Monoclinic ZnCdAl2As2O2 from first principles

This crystal was modelled from ZnAlNO (Pca21) by replacing N by As, then replacing 50% of the Zn by Cd in an ordered pattern.

How was it computed?
Structure relaxed by HSE06 in our DFT code. Also run on that structure: G0W0@r2SCAN (VASP).

Computing times, on virtual CPUs of a shared AMD EPYC server
Method | k-points | One run
HSE06 (our DFT code) | 3×3×3 | 76 s on 2 CPUs
r2SCAN (our DFT code) | 4×4×4 | 2 min on 1 CPU
r2SCAN+rVV10 (our DFT code) | 4×4×4 | 72 s on 1 CPU
PBEsol0 (our DFT code) | 3×3×3 | 86 s on 2 CPUs
G0W0@r2SCAN (VASP) | 2×2×2 | not given
One run is the wall time to compute the 16-atom cell from scratch, at fixed geometry with those k-points, plus any analysis of its bands, orbitals and charges, which differs between methods. Semilocal runs correct the energies, forces and stresses of HSE06 (our DFT code) and PBEsol0 (our DFT code) for a coarse k-mesh, and a single run's time leaves them out.

The G0W0@r2SCAN gap is rough, as its basis and k-mesh aren't fully converged. The HSE06 k-mesh is coarse, which can put its gap about 0.05 eV off.

What does the calculation predict?
Method | Band gap (eV) | Formation energy (eV/atom) | Volume per atom (Å³)
HSE06 | 1.24 | −1.062 | 17.66
G0W0@r2SCAN | 1.37 | n/a | n/a

In HSE06 the gap is indirect. optPBE-vdW typically makes a semiconductor's gap 1.0 eV too narrow. OptPBE-vdW in the program VASP disagrees on the band gap, giving 0.39 eV. PBEsol in our DFT code disagrees on the band gap, giving 0.41 eV. The machine-learned potential MACE-MPA-0+D3(BJ) has no result, as it relaxes the crystal to another structure.

What is known of its stability?
At 0 K, HSE06 finds no imaginary vibration at the zone centre.

Where are the atoms?
data_ZnCdAl2As2O2
_symmetry_space_group_name_H-M 'P21'
_symmetry_Int_Tables_number 4
_cell_length_a 6.463
_cell_length_b 6.161
_cell_length_c 7.107
_cell_angle_alpha 90
_cell_angle_beta 93.43
_cell_angle_gamma 90
loop_
_atom_site_label
_atom_site_fract_x
_atom_site_fract_y
_atom_site_fract_z
As1 0.097 0.6418 0.6526
As2 0.4107 0.1427 0.6366
O1 0.0539 0.6179 0.1226
O2 0.3907 0.0803 0.1261
Al1 0.0527 0.0362 0.6622
Al2 0.5392 0.0284 0.3399
Zn1 0.0972 0.9595 0.1098
Cd1 0.3786 0.4492 0.0966